Computed properties of Mg4Pt3Cd (P4/mmm)

Mg4Pt3Cd was derived from Mg4Pd3In (P4/mmm) by replacing Pd by Pt, then replacing In by Cd.

Structure relaxed by r2SCAN in the program VASP. Also run on that structure: the hybrid HSE06 (VASP). Relaxed separately: PBEsol (Quantum ESPRESSO) and the machine-learned potential PET-OMat-S.

Computing times, on virtual CPUs of a shared Intel Xeon server
Method | k-points | One run
r2SCAN (VASP) | 9×9×5 | not given
r2SCAN (GPAW) | 9×9×5 | 88 s on 8 CPUs
PBEsol (Quantum ESPRESSO) | 9×9×5 | not given
r2SCAN-L (VASP) | 9×9×5 | not given
HSE06 (VASP) | 8×8×4 | not given
PET-OMat-S | n/a | under 1 s on 1 CPU
One run is the wall time to compute the 8-atom cell from scratch, at fixed geometry with those k-points, plus any analysis of its bands, orbitals and charges, which differs between methods. HSE06 (VASP) takes its exact exchange from every second k-point along each axis.

HSE06 tends to make a metal's bands too wide and its moments too large, so a GGA is often nearer to measurement. The density of states is a broadened average over interpolated bands, and can be 20% or more from the value at the Fermi level itself.

The crystal is tetragonal (P4/mmm). Its primitive cell in fractional coordinates:
a, b, c = 4.284, 4.284, 7.184 Å; α, β, γ = 90°, 90°, 90°
Mg 0 0.5 0.2327
Mg 0 0.5 0.7673
Mg 0.5 0 0.2327
Mg 0.5 0 0.7673
Pt 0 0 0
Pt 0 0 0.5
Pt 0.5 0.5 0
Cd 0.5 0.5 0.5

Property | Method and value
Formation energy (eV/atom) | r2SCAN gives −0.723, PBEsol gives −0.642, PET-OMat-S gives −0.670
Volume per atom (Å³) | r2SCAN gives 16.48, PBEsol gives 16.30, PET-OMat-S gives 16.97
Bulk modulus (GPa) | PET-OMat-S gives 96
Density of states at E_F (states/eV per atom) | r2SCAN gives 0.30, HSE06 gives 0.21, PBEsol gives 0.30

It has no band gap in r2SCAN. It has none in HSE06 either.

At 0 K, PET-OMat-S finds no imaginary vibration in a supercell of 32 atoms.